Relaxed structures: HfW2TiSi4

In HfW2TiSi4, one Si atom in 16 (site 1 of 4) was replaced by Al, Ga or Sb. All runs used one cell of 32 atoms, in which the atoms and the lattice relaxed.

Al substituting for Si (site 1 of 4) in HfW2TiSi4 (Pm), 1 in 16, relaxed in r2SCAN:
32
Lattice="0 8.0113 0 4.8551 4.0057 -6.12 -4.943 4.0057 -6.186" pbc="T T T"
Ti 0.623 10.014 -11.196
Ti 0.617 14.02 -11.235
Si 0.649 7.991 -9.354
Si 0.649 12.038 -9.354
Si -0.738 10.014 -8.851
Al -0.795 6.009 -8.833
W -3.281 6.009 -8.122
W 1.742 6.009 -8.101
W -3.189 10.014 -8.142
W 1.709 10.014 -8.122
W -0.755 8.053 -7.228
W -0.755 11.976 -7.228
Si -3.241 8.014 -6.541
Si 1.661 8.018 -6.52
Si -3.241 12.014 -6.541
Si 1.661 12.011 -6.52
Si -1.75 6.009 -6.105
Si 3.152 6.009 -6.036
Si -1.785 10.014 -6.015
Si 3.122 10.014 -5.985
Ti 0.668 6.009 -5.059
Ti 0.654 10.014 -5.05
Hf -1.78 4.045 -4.198
Hf 3.11 4.053 -4.177
Hf -1.78 7.972 -4.198
Hf 3.11 7.964 -4.177
Si 0.698 4.008 -3.212
Si 0.698 8.009 -3.212
Si -0.729 2.003 -2.698
Si -0.693 6.009 -2.681
W -0.707 4.019 -1.103
W -0.707 7.998 -1.103

Al substituting for Si (site 1 of 4) in HfW2TiSi4 (Pm), 1 in 16, relaxed in PBEsol:
32
Lattice="0 8.0019 0 4.842 4.001 -6.0765 -4.9306 4.001 -6.1428" pbc="T T T"
Ti 0.618 14.003 -11.158
Ti 0.62 10.002 -11.119
Si 0.653 7.98 -9.301
Si 0.653 12.025 -9.301
Al -0.803 6.001 -8.786
Si -0.741 10.002 -8.795
W -3.279 6.001 -8.062
W -3.183 10.002 -8.081
W 1.701 10.002 -8.06
W 1.731 6.001 -8.044
W -0.755 8.044 -7.179
W -0.755 11.961 -7.179
Si -3.24 8.004 -6.485
Si 1.65 8.007 -6.463
Si -3.24 12.001 -6.485
Si 1.65 11.998 -6.463
Si -1.738 6.001 -6.051
Si 3.152 6.001 -5.985
Si -1.772 10.002 -5.956
Si 3.124 10.002 -5.926
Ti 0.665 6.001 -5.027
Ti 0.652 10.002 -5.017
Hf -1.774 4.043 -4.166
Hf -1.774 7.96 -4.166
Hf 3.104 4.054 -4.146
Hf 3.104 7.949 -4.146
Si 0.703 4.003 -3.202
Si 0.703 8 -3.202
Si -0.734 2 -2.693
Si -0.696 6.001 -2.67
W -0.708 4.014 -1.097
W -0.708 7.989 -1.097

Al substituting for Si (site 1 of 4) in HfW2TiSi4 (Pm), 1 in 16, relaxed in HSE06:
32
Lattice="0 8.0748 0 4.8373 4.0374 -6.0729 -4.9332 4.0374 -6.145" pbc="T T T"
Ti 0.62 14.131 -11.155
Ti 0.622 10.093 -11.108
Si 0.653 8.051 -9.268
Si 0.653 12.136 -9.268
Al -0.802 6.056 -8.771
Si -0.75 10.093 -8.762
W -3.282 6.056 -8.068
W -3.201 10.093 -8.086
W 1.682 10.093 -8.058
W 1.717 6.056 -8.045
W -0.775 8.108 -7.177
W -0.775 12.079 -7.177
Si -3.247 8.075 -6.515
Si 1.642 8.078 -6.494
Si -3.247 12.112 -6.515
Si 1.642 12.109 -6.494
Si -1.746 6.056 -6.067
Si 3.148 6.056 -6.007
Si -1.772 10.093 -5.993
Si 3.117 10.093 -5.949
Ti 0.673 6.056 -5.016
Ti 0.66 10.093 -5.008
Hf -1.765 4.07 -4.176
Hf 3.113 4.091 -4.152
Hf -1.765 8.042 -4.176
Hf 3.113 8.022 -4.152
Si 0.707 4.038 -3.17
Si 0.707 8.074 -3.17
Si -0.733 2.019 -2.658
Si -0.703 6.056 -2.646
W -0.721 4.051 -1.092
W -0.721 8.061 -1.092

Ga substituting for Si (site 1 of 4) in HfW2TiSi4 (Pm), 1 in 16, relaxed in r2SCAN:
32
Lattice="0 8.0095 0 4.8511 4.0048 -6.129 -4.9338 4.0048 -6.191" pbc="T T T"
Ti 0.64 14.017 -11.262
Ti 0.615 10.012 -11.194
Si 0.66 8.009 -9.36
Si 0.66 12.014 -9.36
Ga -0.826 6.007 -8.943
Si -0.727 10.012 -8.796
W -3.188 10.012 -8.165
W -3.261 6.007 -8.106
W 1.733 6.007 -8.133
W 1.714 10.012 -8.103
W -0.751 8.001 -7.238
W -0.751 12.023 -7.238
Si -3.234 8.014 -6.545
Si 1.661 8.005 -6.527
Si -3.234 12.009 -6.545
Si 1.661 12.019 -6.527
Si 3.147 6.007 -6.068
Si -1.749 10.012 -6.072
Si -1.778 6.007 -6.047
Si 3.119 10.012 -5.974
Ti 0.663 6.007 -5.068
Ti 0.656 10.012 -5.056
Hf -1.774 3.999 -4.202
Hf 3.112 4.093 -4.184
Hf 3.112 7.922 -4.184
Hf -1.774 8.016 -4.202
Si 0.702 4 -3.214
Si 0.702 8.015 -3.214
Si -0.714 2.002 -2.68
Si -0.704 6.007 -2.702
W -0.706 4.023 -1.104
W -0.706 7.991 -1.104

Ga substituting for Si (site 1 of 4) in HfW2TiSi4 (Pm), 1 in 16, relaxed in PBEsol:
32
Lattice="0 8.0003 0 4.8379 4.0001 -6.0836 -4.9218 4.0001 -6.1464" pbc="T T T"
Ti 0.64 14.001 -11.18
Ti 0.611 10 -11.114
Si 0.663 7.999 -9.305
Si 0.663 12.002 -9.305
Ga -0.835 6 -8.89
Si -0.73 10 -8.739
W 1.719 6 -8.074
W -3.183 10 -8.102
W -3.258 6 -8.046
W 1.708 10 -8.041
W -0.752 7.989 -7.188
W -0.752 12.012 -7.188
Si -3.233 8.004 -6.487
Si 1.648 7.996 -6.467
Si -3.233 11.996 -6.487
Si 1.648 12.005 -6.467
Si -1.766 6 -5.991
Si 3.147 6 -6.016
Si -1.736 10 -6.015
Si 3.122 10 -5.913
Ti 0.661 6 -5.034
Ti 0.655 10 -5.021
Hf -1.768 3.995 -4.169
Hf 3.106 4.093 -4.151
Hf 3.106 7.908 -4.151
Hf -1.768 8.005 -4.169
Si 0.707 3.996 -3.204
Si 0.707 8.005 -3.204
Si -0.72 2 -2.672
Si -0.707 6 -2.692
W -0.707 4.019 -1.099
W -0.707 7.981 -1.099

Ga substituting for Si (site 1 of 4) in HfW2TiSi4 (Pm), 1 in 16, relaxed in HSE06:
32
Lattice="0 8.0779 0 4.8337 4.039 -6.0805 -4.9243 4.039 -6.1486" pbc="T T T"
Ti 0.64 14.136 -11.173
Ti 0.616 10.097 -11.109
Si 0.666 8.076 -9.272
Si 0.666 12.118 -9.272
Ga -0.83 6.058 -8.859
Si -0.741 10.097 -8.726
W -3.268 6.058 -8.054
W 1.711 6.058 -8.068
W -3.198 10.097 -8.1
W 1.689 10.097 -8.043
W -0.773 8.08 -7.184
W -0.773 12.115 -7.184
Si -3.24 8.08 -6.515
Si 1.639 8.072 -6.498
Si -3.24 12.114 -6.515
Si 1.639 12.123 -6.498
Si -1.763 6.058 -6.028
Si 3.14 6.058 -6.029
Si -1.745 10.097 -6.031
Si 3.116 10.097 -5.946
Ti 0.668 6.058 -5.023
Ti 0.662 10.097 -5.015
Hf -1.758 4.04 -4.18
Hf 3.115 4.121 -4.159
Hf 3.115 7.996 -4.159
Hf -1.758 8.077 -4.18
Si 0.711 4.035 -3.172
Si 0.711 8.082 -3.172
Si -0.723 2.019 -2.651
Si -0.709 6.058 -2.66
W -0.719 4.053 -1.094
W -0.719 8.064 -1.094

Sb substituting for Si (site 1 of 4) in HfW2TiSi4 (Pm), 1 in 16, relaxed in r2SCAN:
32
Lattice="0 8.1489 0 4.8462 4.0745 -6.1188 -4.9448 4.0745 -6.1934" pbc="T T T"
Ti 0.634 14.261 -11.269
Ti 0.595 10.186 -11.189
Si 0.708 8.249 -9.335
Si 0.708 12.123 -9.335
Sb -0.905 6.112 -9.001
Si -0.721 10.186 -8.739
W 1.675 6.112 -8.159
W -3.21 10.186 -8.167
W -3.357 6.112 -8.037
W 1.723 10.186 -8.042
W -0.759 8.158 -7.225
W -0.759 12.214 -7.225
Si 1.654 8.137 -6.527
Si -3.252 8.167 -6.544
Si -3.252 12.205 -6.544
Si 1.654 12.235 -6.527
Si 3.163 6.112 -6.151
Si -1.75 10.186 -6.081
Si -1.798 6.112 -6.016
Si 3.104 10.186 -5.931
Ti 0.654 6.112 -5.079
Ti 0.657 10.186 -5.034
Hf -1.756 4.049 -4.213
Hf 3.117 4.302 -4.212
Hf 3.117 7.921 -4.212
Hf -1.756 8.175 -4.213
Si 0.709 4.067 -3.199
Si 0.709 8.156 -3.199
Si -0.743 2.037 -2.664
Si -0.706 6.112 -2.72
W -0.719 4.11 -1.104
W -0.719 8.114 -1.104

Sb substituting for Si (site 1 of 4) in HfW2TiSi4 (Pm), 1 in 16, relaxed in PBEsol:
32
Lattice="0 8.1412 0 4.8348 4.0706 -6.0672 -4.9352 4.0706 -6.1428" pbc="T T T"
Ti 0.634 14.247 -11.176
Ti 0.592 10.177 -11.095
Si 0.709 8.237 -9.272
Si 0.709 12.116 -9.272
Sb -0.918 6.106 -8.938
Si -0.724 10.177 -8.668
W 1.659 6.106 -8.091
W -3.207 10.177 -8.097
W -3.362 6.106 -7.969
W 1.719 10.177 -7.972
W -0.76 8.148 -7.166
W -0.76 12.205 -7.166
Si 1.645 8.13 -6.462
Si -3.252 8.158 -6.48
Si -3.252 12.195 -6.48
Si 1.645 12.223 -6.462
Si 3.166 6.106 -6.095
Si -1.786 6.106 -5.955
Si -1.738 10.177 -6.016
Si 3.107 10.177 -5.862
Ti 0.653 6.106 -5.043
Ti 0.657 10.177 -4.993
Hf -1.75 4.048 -4.175
Hf 3.114 4.303 -4.172
Hf 3.114 7.909 -4.172
Hf -1.75 8.164 -4.175
Si 0.715 4.065 -3.188
Si 0.715 8.147 -3.188
Si -0.752 2.035 -2.655
Si -0.709 6.106 -2.708
W -0.719 4.108 -1.099
W -0.719 8.104 -1.099

Sb substituting for Si (site 1 of 4) in HfW2TiSi4 (Pm), 1 in 16, relaxed in HSE06:
32
Lattice="0 8.1568 0 4.8244 4.0784 -6.1027 -4.9341 4.0784 -6.1863" pbc="T T T"
Ti 0.588 10.196 -11.169
Ti 0.625 14.274 -11.241
Si 0.705 8.255 -9.306
Si 0.705 12.137 -9.306
Sb -0.901 6.118 -8.979
Si -0.736 10.196 -8.728
W 1.662 6.118 -8.13
W -3.214 10.196 -8.143
W -3.347 6.118 -8.033
W 1.702 10.196 -8.023
W -0.771 8.168 -7.218
W -0.771 12.224 -7.218
Si 1.631 8.146 -6.514
Si -3.26 8.173 -6.54
Si -3.26 12.219 -6.54
Si 1.631 12.246 -6.514
Si 3.146 6.118 -6.13
Si -1.747 10.196 -6.072
Si -1.792 6.118 -6.02
Si 3.097 10.196 -5.935
Ti 0.648 6.118 -5.064
Ti 0.657 10.196 -5.024
Hf -1.745 4.059 -4.213
Hf 3.111 4.292 -4.206
Hf 3.111 7.943 -4.206
Hf -1.745 8.176 -4.213
Si 0.712 4.074 -3.18
Si 0.712 8.162 -3.18
Si -0.743 2.039 -2.667
Si -0.712 6.118 -2.701
W -0.727 4.106 -1.105
W -0.727 8.129 -1.105
